Orthorhombic Re3Fe3Pt2 from first principles

This crystal was modelled from Re3Mn3Pt2 (Amm2; itself made from Mn3Pt by substitution) by replacing Mn by Fe.

Structure relaxed by PBEsol in the program VASP. Relaxed separately: the machine-learned potential PET-OMat-S.

Computing times, on virtual CPUs of a shared server
Method | k-points | One run
PBEsol (VASP) | 9×8×8 | 3.4 min on 8 CPUs
PET-OMat-S | n/a | under 1 s on 1 CPU
One run is the wall time to compute the 8-atom cell from scratch, at fixed geometry with those k-points, plus any analysis of its bands, orbitals and charges, which differs between methods.

The density of states is a broadened average over interpolated bands, and can be 20% or more from the value at the Fermi level itself. The spins were started parallel, and another order may lie lower.

data_Re3Fe3Pt2
_symmetry_space_group_name_H-M 'Amm2'
_symmetry_Int_Tables_number 38
_cell_length_a 4.226
_cell_length_b 5.401
_cell_length_c 9.244
_cell_angle_alpha 90
_cell_angle_beta 90
_cell_angle_gamma 90
loop_
_atom_site_label
_atom_site_fract_x
_atom_site_fract_y
_atom_site_fract_z
Fe1 0.5 0 0.8426
Fe2 0 0.2699 0.4194
Re1 0.5 0.2415 0.0742
Re2 0 0 0.1607
Pt1 0 0 0.6726
Pt2 0.5 0 0.3369

At 0 K, PET-OMat-S finds no imaginary vibration in a supercell of 64 atoms.

Property | PBEsol | PET-OMat-S
Formation energy (eV/atom) | −0.087 | −0.080
Spin moment per atom (μB) | 0.42 | n/a
Volume per atom (Å³) | 13.18 | 13.72
Bulk modulus (GPa) | n/a | 167
Density of states at E_F (states/eV per atom) | 0.81 | n/a

It has no band gap in PBEsol, and the states at the Fermi level are mainly Fe d and Re d.